Computed properties of Hf3GeCN (P-3m1)

The starting structure is a calculated one from the Open Quantum Materials Database.

Structure relaxed by r2SCAN in our DFT code. Relaxed separately: PBEsol (our DFT code), the machine-learned potential PET-OMAD-S and the hybrid HSE06 (our DFT code).

Computing times, on virtual CPUs of a shared AMD EPYC server
Method | k-points | One run
r2SCAN (our DFT code) | 10×10×2 | 82 s on 1 CPU
r2SCAN (VASP) | 10×10×2 | not given
PBEsol (our DFT code) | 10×10×2 | 56 s on 1 CPU
r2SCAN+SOC (our DFT code) | 10×10×2 | 90 s on 2 CPUs
HSE06 (our DFT code) | 10×10×2 | 49 s on 8 CPUs
PET-OMAD-S | n/a | under 1 s on 1 CPU
One run is the wall time to compute the 12-atom cell from scratch, at fixed geometry with those k-points, plus any analysis of its bands, orbitals and charges, which differs between methods.

The formation energy's elemental references include diamond-cubic C. HSE06 tends to make a metal's bands too wide and its moments too large, so a GGA is often nearer to measurement. The density of states is a broadened average over interpolated bands, and can be 20% or more from the value at the Fermi level itself. The k-mesh alone can make changes of about 3% in the density of states, so its trend here is hardly resolved.

Property | Method and value
Formation energy (eV/atom) | r2SCAN gives −1.207, PBEsol gives −1.194, PET-OMAD-S gives −1.224, HSE06 gives −1.153
Bulk modulus (GPa) | PBEsol gives 197, PET-OMAD-S gives 176, HSE06 gives 197
Density of states within 0.4 eV of E_F (states/eV per atom) | r2SCAN gives 0.30, PBEsol gives 0.30, HSE06 gives 0.25
Shear modulus (GPa) | PBEsol gives 119, PET-OMAD-S gives 99, HSE06 gives 123

At 0 K, PBEsol finds no imaginary vibration at the zone centre.

The crystal is trigonal (P-3m1). Its primitive cell in POSCAR format:
Hf3GeCN
1.0
3.2493 0 0
-1.6247 2.814 0
0 0 18.7823
C N Ge Hf
2 2 2 6
Direct
0.3333 0.6667 0.5735
0.6667 0.3333 0.4265
0.3333 0.6667 0.9321
0.6667 0.3333 0.0679
0 0 0.2487
0 0 0.7513
0 0 0
0 0 0.5
0.3333 0.6667 0.1369
0.6667 0.3333 0.8631
0.3333 0.6667 0.3624
0.6667 0.3333 0.6376